Orthorhombic GdCr6Sn6 from first principles

The starting structure is that of ScMn6Sn6 (P6/mmm), with Sc replaced by Gd, and Mn replaced by Cr.

VASP relaxed the atoms and the lattice in PBE+U, with PBE PAW potentials (Cr_pv, Sn_d, Gd), a 520 eV cutoff, Gaussian smearing of 0.1 eV, U = 6 eV on Gd f and 6×6×3 k-points along the computed cell's own vectors. The spins are collinear and spin–orbit coupling is left out, so no moment has an orbital part. An atom's moment is the part within a sphere round it, so the atoms' moments needn't add up to the cell's. In a test, such moments on V to Ni lay typically 0.2 to 0.4 μB from measured ordered moments. In a test, a search of spin orders like the one below ended with antiparallel spins for three in four known antiferromagnets, and with parallel ones for seven in eight ferromagnets.

Computing times, on virtual CPUs of a shared server
Method | k-points | Work | Runs | Total CPU time
PBE+U (VASP) | 6×6×3 | 1 cell of 13 atoms, relaxed | 9 | 10 h
A total includes any relaxation, mostly from another method's geometry, and further runs for band edges, spin states, other properties or references, whose cells and meshes can differ.

The PBE+U formation energy is against the pure elements, each relaxed by the same method, and has no fitted corrections. In a test on known compounds, such values lay typically 0.05 eV per atom from measured enthalpies, and over 0.18 in one case of ten.

Net spin moment of the 13-atom cell: PBE+U gives 1.52 μB
Formation energy: PBE+U gives 0.056 eV/atom
Volume: PBE+U gives 18.99 Å³ per atom

In PBE+U the state given has antiparallel spins that don't cancel, and no gap or one of under 0.1 eV. Its spins started with sizes of 3 μB on Cr and 7 μB on Gd. The crystal was first relaxed from a start with the spin of Gd opposed to those of the 3d metals, and two other patterns of signs were then tried at that geometry. The lower lay 31 meV per atom of Cr or Gd below the first state, so it was relaxed in its turn and is the one given. The first had antiparallel spins that don't cancel, with a net moment of 2.09 μB for this cell. An order that wasn't tried may lie lower. The relaxation kept the symmetry of the atoms and their starting spins. Any distortions of under 0.02 Å were then averaged out. The crystal started in the space group P6/mmm and ended in Cmmm. That change may belong to this one state at 0 K, and need not be seen in a sample.

As the formation energy is positive, the crystal is unstable against its elements in this method.

The crystal is orthorhombic (Cmmm). Its 13-atom cell in fractional coordinates:
a, b, c = 5.495, 5.618, 9.168 Å; α, β, γ = 90°, 90°, 119.28°
Cr 0.5 0 0.7523
Cr 0.5 0.5 0.7515
Cr 0 0.5 0.7515
Cr 0.5 0 0.2477
Cr 0.5 0.5 0.2485
Cr 0 0.5 0.2485
Sn 0 0 0.6635
Sn 0 0 0.3365
Sn 0.3348 0.6696 0.5
Sn 0.6652 0.3304 0.5
Sn 0.3328 0.6656 0
Sn 0.6672 0.3344 0
Gd 0 0 0

Spin moments in μB, in the same order of atoms:
PBE+U: −2.69 −2.60 2.42 −2.69 2.42 −2.60 0.03 0.03 0.04 0.04 0.05 0.05 6.99